Ge2BiAsSe2 (Cm)

Ge2BiAsSe2 was modelled from GeSbSe (C2/m) by replacing Sb by Bi, then making a 1 + 1 superlattice of Bi and As (100) planes (on the ordered crystal's own axes).

Structure relaxed by r2SCAN+D3(BJ) in the program VASP. Also run on that structure: LDA (GPAW). Relaxed separately: rev-vdW-DF2 (VASP).

Computing times, on virtual CPUs of a shared Intel Xeon server
Method | k-points | One run
r2SCAN+D3(BJ) (VASP) | 9×9×6 | not given
r2SCAN+D3(BJ) (GPAW) | 9×9×6 | 4.1 min on 8 CPUs
rev-vdW-DF2 (VASP) | 9×9×6 | not given
LDA (GPAW) | 9×9×6 | 4 min on 2 CPUs
r2SCAN (VASP) | 9×9×6 | not given
TM (VASP) | 9×9×6 | not given
HSE06+D3(BJ) (VASP) | 8×8×6 | not given
One run is the wall time to compute the 6-atom cell from scratch, at fixed geometry with those k-points, plus any analysis of its bands, orbitals and charges, which differs between methods. HSE06+D3(BJ) (VASP) takes its exact exchange from every second k-point along each axis.

The density of states is a broadened average over interpolated bands, and can be 20% or more from the value at the Fermi level itself.

Method | Formation energy (eV/atom) | Volume per atom (Å³) | Density of states within 0.4 eV of E_F (states/eV per atom)
r2SCAN+D3(BJ) | −0.096 | 26.88 | 0.09
rev-vdW-DF2 | −0.057 | 26.71 | 0.19
LDA | n/a | n/a | 0.15

It has no band gap in r2SCAN+D3(BJ).

The crystal is monoclinic (Cm). Its primitive cell in extended XYZ format, in Å:
6
Lattice="0 4.0387 0 0.0451 2.0193 5.7454 6.9529 0 0.1339" pbc="T T T"
Ge 2.128 2.019 5.187
Ge 4.952 4.039 0.78
Se 4.315 2.019 4.221
Se 2.761 4.039 1.735
As 6.352 2.019 1.335
Bi 0.485 4.039 4.379